Relaxed structures: NiAgAl2

In NiAgAl2, one Ni atom in 8 was replaced by Fe, Co or Pt. All runs used one cell of 32 atoms, in which the atoms and the lattice relaxed.

NiAgAl2 (P4/mmm), relaxed in r2SCAN:
{"group": "P4/mmm", "cell": {"a": 2.886, "c": 6.683}, "sites": [["Ag", "1b", 0, 0, 0.5], ["Al", "2h", 0.5, 0.5, 0.2101], ["Ni", "1a", 0, 0, 0]]}

NiAgAl2 (P4/mmm), relaxed in PBEsol:
{"group": "P4/mmm", "cell": {"a": 2.883, "c": 6.635}, "sites": [["Ag", "1b", 0, 0, 0.5], ["Al", "2h", 0.5, 0.5, 0.2121], ["Ni", "1a", 0, 0, 0]]}

NiAgAl2 (P4/mmm), relaxed in r2SCAN+rVV10:
{"group": "P4/mmm", "cell": {"a": 2.88, "c": 6.65}, "sites": [["Ag", "1b", 0, 0, 0.5], ["Al", "2h", 0.5, 0.5, 0.2109], ["Ni", "1a", 0, 0, 0]]}

NiAgAl2 (P4/mmm), relaxed in HSE06:
{"group": "P4/mmm", "cell": {"a": 2.909, "c": 6.629}, "sites": [["Ag", "1b", 0, 0, 0.5], ["Al", "2h", 0.5, 0.5, 0.2088], ["Ni", "1a", 0, 0, 0]]}

Fe substituting for Ni in NiAgAl2 (P4/mmm), 1 in 8, spin-polarized, relaxed in r2SCAN:
{"group": "I4/mmm", "cell": {"a": 8.2, "c": 13.271}, "sites": [["Ag", "4d", 0, 0.5, 0.25], ["Ag", "4e", 0, 0, 0.2459], ["Ag", "8f", 0.25, 0.25, 0.25], ["Al", "16n", 0, 0.2491, 0.3942], ["Al", "16n", 0, 0.2511, 0.1046], ["Fe", "2a", 0, 0, 0], ["Ni", "2b", 0, 0, 0.5], ["Ni", "4c", 0, 0.5, 0], ["Ni", "8h", 0.2491, 0.2491, 0.5]]}

Fe substituting for Ni in NiAgAl2 (P4/mmm), 1 in 8, spin-polarized, relaxed in PBEsol:
{"group": "I4/mmm", "cell": {"a": 8.11, "c": 13.413}, "sites": [["Ag", "4d", 0, 0.5, 0.25], ["Ag", "4e", 0, 0, 0.2469], ["Ag", "8f", 0.25, 0.25, 0.25], ["Al", "16n", 0, 0.2491, 0.1049], ["Al", "16n", 0, 0.2493, 0.3938], ["Fe", "2a", 0, 0, 0], ["Ni", "2b", 0, 0, 0.5], ["Ni", "4c", 0, 0.5, 0], ["Ni", "8h", 0.2487, 0.2487, 0]]}

Fe substituting for Ni in NiAgAl2 (P4/mmm), 1 in 8, spin-polarized, relaxed in r2SCAN+rVV10:
{"group": "I4/mmm", "cell": {"a": 8.19, "c": 13.183}, "sites": [["Ag", "4d", 0, 0.5, 0.25], ["Ag", "4e", 0, 0, 0.2461], ["Ag", "8f", 0.25, 0.25, 0.25], ["Al", "16n", 0, 0.2492, 0.3938], ["Al", "16n", 0, 0.251, 0.105], ["Fe", "2a", 0, 0, 0], ["Ni", "2b", 0, 0, 0.5], ["Ni", "4c", 0, 0.5, 0], ["Ni", "8h", 0.2492, 0.2492, 0.5]]}

Fe substituting for Ni in NiAgAl2 (P4/mmm), 1 in 8, spin-polarized, relaxed in HSE06:
{"group": "I4/mmm", "cell": {"a": 8.257, "c": 13.211}, "sites": [["Ag", "4d", 0, 0.5, 0.25], ["Ag", "4e", 0, 0, 0.2463], ["Ag", "8f", 0.25, 0.25, 0.25], ["Al", "16n", 0, 0.2489, 0.3949], ["Al", "16n", 0, 0.2517, 0.1041], ["Fe", "2a", 0, 0, 0], ["Ni", "2b", 0, 0, 0.5], ["Ni", "4c", 0, 0.5, 0], ["Ni", "8h", 0.2488, 0.2488, 0.5]]}

Co substituting for Ni in NiAgAl2 (P4/mmm), 1 in 8, relaxed in r2SCAN:
{"group": "I4/mmm", "cell": {"a": 8.131, "c": 13.456}, "sites": [["Ag", "4d", 0, 0.5, 0.25], ["Ag", "4e", 0, 0, 0.2492], ["Ag", "8f", 0.25, 0.25, 0.25], ["Al", "16n", 0, 0.2488, 0.1043], ["Al", "16n", 0, 0.2499, 0.3949], ["Co", "2a", 0, 0, 0], ["Ni", "2b", 0, 0, 0.5], ["Ni", "4c", 0, 0.5, 0], ["Ni", "8h", 0.2493, 0.2493, 0]]}

Co substituting for Ni in NiAgAl2 (P4/mmm), 1 in 8, relaxed in PBEsol:
{"group": "I4/mmm", "cell": {"a": 8.127, "c": 13.347}, "sites": [["Ag", "4d", 0, 0.5, 0.25], ["Ag", "4e", 0, 0, 0.2491], ["Ag", "8f", 0.25, 0.25, 0.25], ["Al", "16n", 0, 0.2486, 0.1052], ["Al", "16n", 0, 0.25, 0.3938], ["Co", "2a", 0, 0, 0], ["Ni", "2b", 0, 0, 0.5], ["Ni", "4c", 0, 0.5, 0], ["Ni", "8h", 0.2497, 0.2497, 0]]}

Co substituting for Ni in NiAgAl2 (P4/mmm), 1 in 8, relaxed in r2SCAN+rVV10:
{"group": "I4/mmm", "cell": {"a": 8.116, "c": 13.386}, "sites": [["Ag", "4d", 0, 0.5, 0.25], ["Ag", "4e", 0, 0, 0.2492], ["Ag", "8f", 0.25, 0.25, 0.25], ["Al", "16n", 0, 0.2488, 0.1047], ["Al", "16n", 0, 0.2499, 0.3945], ["Co", "2a", 0, 0, 0], ["Ni", "2b", 0, 0, 0.5], ["Ni", "4c", 0, 0.5, 0], ["Ni", "8h", 0.2492, 0.2492, 0]]}

Co substituting for Ni in NiAgAl2 (P4/mmm), 1 in 8, relaxed in HSE06:
{"group": "I4/mmm", "cell": {"a": 8.153, "c": 13.486}, "sites": [["Ag", "4d", 0, 0.5, 0.25], ["Ag", "4e", 0, 0, 0.25], ["Ag", "8f", 0.25, 0.25, 0.25], ["Al", "16n", 0, 0.2483, 0.1035], ["Al", "16n", 0, 0.2501, 0.3959], ["Co", "2a", 0, 0, 0], ["Ni", "2b", 0, 0, 0.5], ["Ni", "4c", 0, 0.5, 0], ["Ni", "8h", 0.2483, 0.2483, 0]]}

Pt substituting for Ni in NiAgAl2 (P4/mmm), 1 in 8, relaxed in r2SCAN:
{"group": "I4/mmm", "cell": {"a": 8.223, "c": 13.355}, "sites": [["Ag", "4d", 0, 0.5, 0.25], ["Ag", "4e", 0, 0, 0.2519], ["Ag", "8f", 0.25, 0.25, 0.25], ["Al", "16n", 0, 0.2493, 0.3953], ["Al", "16n", 0, 0.2576, 0.108], ["Ni", "2b", 0, 0, 0.5], ["Ni", "4c", 0, 0.5, 0], ["Ni", "8h", 0.2488, 0.2488, 0.5], ["Pt", "2a", 0, 0, 0]]}

Pt substituting for Ni in NiAgAl2 (P4/mmm), 1 in 8, relaxed in PBEsol:
{"group": "I4/mmm", "cell": {"a": 8.212, "c": 13.259}, "sites": [["Ag", "4d", 0, 0.5, 0.25], ["Ag", "4e", 0, 0, 0.2516], ["Ag", "8f", 0.25, 0.25, 0.25], ["Al", "16n", 0, 0.2493, 0.3943], ["Al", "16n", 0, 0.2575, 0.1091], ["Ni", "2b", 0, 0, 0.5], ["Ni", "4c", 0, 0.5, 0], ["Ni", "8h", 0.2491, 0.2491, 0.5], ["Pt", "2a", 0, 0, 0]]}

Pt substituting for Ni in NiAgAl2 (P4/mmm), 1 in 8, relaxed in r2SCAN+rVV10:
{"group": "I4/mmm", "cell": {"a": 8.207, "c": 13.284}, "sites": [["Ag", "4d", 0, 0.5, 0.25], ["Ag", "4e", 0, 0, 0.2517], ["Ag", "8f", 0.25, 0.25, 0.25], ["Al", "16n", 0, 0.2493, 0.3949], ["Al", "16n", 0, 0.2576, 0.1084], ["Ni", "2b", 0, 0, 0.5], ["Ni", "4c", 0, 0.5, 0], ["Ni", "8h", 0.2489, 0.2489, 0.5], ["Pt", "2a", 0, 0, 0]]}

Pt substituting for Ni in NiAgAl2 (P4/mmm), 1 in 8, relaxed in HSE06:
{"group": "I4/mmm", "cell": {"a": 8.272, "c": 13.301}, "sites": [["Ag", "4d", 0, 0.5, 0.25], ["Ag", "4e", 0, 0, 0.2516], ["Ag", "8f", 0.25, 0.25, 0.25], ["Al", "16n", 0, 0.2495, 0.3959], ["Al", "16n", 0, 0.2578, 0.107], ["Ni", "2b", 0, 0, 0.5], ["Ni", "4c", 0, 0.5, 0], ["Ni", "8h", 0.2486, 0.2486, 0.5], ["Pt", "2a", 0, 0, 0]]}
